Relaxed structures: BaWO4

In BaWO4, a fraction x of the W atoms was replaced by Te. Every composition used one cell of 12 atoms with 2 of these sites, and the atoms and the lattice relaxed.

BaTeO4 (I41/a), relaxed in PBEsol (VASP) (doubtful):
{"group": "I4_1/a", "origin": 2, "cell": {"a": 5.672, "c": 12.42}, "sites": [["Ba", "4a", 0, 0.25, 0.125], ["O", "16f", 0.1426, 0.0188, 0.7062], ["Te", "4b", 0, 0.25, 0.625]]}
